Relaxed structures: Mg2Zn3O5

Biaxial strain was applied to Mg2Zn3O5 in the (001) plane. Positive strain is tensile. The atoms and the rest of the lattice relaxed, so that the only stress is the imposed one.

Mg2Zn3O5 (Imm2), -1.5% biaxial strain in the (001) plane, relaxed in r2SCAN (VASP):
{"group": "Cm", "cell": {"a": 5.618, "b": 15.912, "c": 3.188, "beta": 124.57}, "sites": [["Mg", "4b", 0.0015, 0.1003, 0.0014], ["O", "2a", 0.2555, 0.5, 0.755], ["O", "4b", 0.2458, 0.0997, 0.7456], ["O", "4b", 0.2508, 0.3007, 0.7512], ["Zn", "2a", 0.0022, 0.5, 0.0017], ["Zn", "4b", 0.498, 0.1996, 0.9985]]}

Mg2Zn3O5 (Imm2), -3% biaxial strain in the (001) plane, relaxed in r2SCAN (VASP):
{"group": "Cm", "cell": {"a": 5.669, "b": 15.67, "c": 3.14, "beta": 123.62}, "sites": [["Mg", "4b", 0.0014, 0.1004, 0.0015], ["O", "2a", 0.2556, 0.5, 0.756], ["O", "4b", 0.2456, 0.0997, 0.7457], ["O", "4b", 0.2511, 0.3007, 0.7507], ["Zn", "2a", 0.0018, 0.5, 0.0023], ["Zn", "4b", 0.4982, 0.1994, 0.9979]]}

Mg2Zn3O5 (Imm2), -3% biaxial strain in the (001) plane, relaxed in PBEsol (VASP):
{"group": "Imm2", "cell": {"a": 3.146, "b": 15.69, "c": 4.717}, "sites": [["Mg", "4d", 0, 0.3994, 0.0017], ["O", "2b", 0, 0.5, 0.755], ["O", "4d", 0, 0.0995, 0.7471], ["O", "4d", 0, 0.3002, 0.7497], ["Zn", "2a", 0, 0, 0.0026], ["Zn", "4d", 0, 0.1993, 0.9978]]}

Mg2Zn3O5 (Imm2), -4.5% biaxial strain in the (001) plane, relaxed in r2SCAN (VASP):
{"group": "Imm2", "cell": {"a": 3.091, "b": 15.428, "c": 4.813}, "sites": [["Mg", "4d", 0, 0.3994, 0.0015], ["O", "2b", 0, 0.5, 0.7563], ["O", "4d", 0, 0.0995, 0.7456], ["O", "4d", 0, 0.3006, 0.7509], ["Zn", "2a", 0, 0, 0.0027], ["Zn", "4d", 0, 0.1991, 0.9976]]}

Mg2Zn3O5 (Imm2), -4.5% biaxial strain in the (001) plane, relaxed in PBEsol (VASP):
{"group": "Imm2", "cell": {"a": 3.098, "b": 15.448, "c": 4.809}, "sites": [["Mg", "4d", 0, 0.1008, 0.0016], ["O", "2a", 0, 0, 0.7554], ["O", "4d", 0, 0.1998, 0.7498], ["O", "4d", 0, 0.4006, 0.7469], ["Zn", "2b", 0, 0.5, 0.0028], ["Zn", "4d", 0, 0.3009, 0.9978]]}

Mg2Zn3O5 (Imm2), -4.5% biaxial strain in the (001) plane, other dimensions held, relaxed in r2SCAN (VASP):
{"group": "Imm2", "cell": {"a": 3.091, "b": 15.428, "c": 4.526}, "sites": [["Mg", "4d", 0, 0.1002, 0.0017], ["O", "2a", 0, 0, 0.7567], ["O", "4d", 0, 0.1989, 0.7513], ["O", "4d", 0, 0.4004, 0.7448], ["Zn", "2b", 0, 0.5, 0.0027], ["Zn", "4d", 0, 0.3003, 0.9974]]}

Mg2Zn3O5 (Imm2), -4.5% biaxial strain in the (001) plane, other dimensions held, relaxed in PBEsol (VASP):
{"group": "Imm2", "cell": {"a": 3.098, "b": 15.448, "c": 4.516}, "sites": [["Mg", "4d", 0, 0.1004, 0.0016], ["O", "2a", 0, 0, 0.7556], ["O", "4d", 0, 0.1995, 0.7505], ["O", "4d", 0, 0.4005, 0.7458], ["Zn", "2b", 0, 0.5, 0.0026], ["Zn", "4d", 0, 0.3006, 0.9979]]}
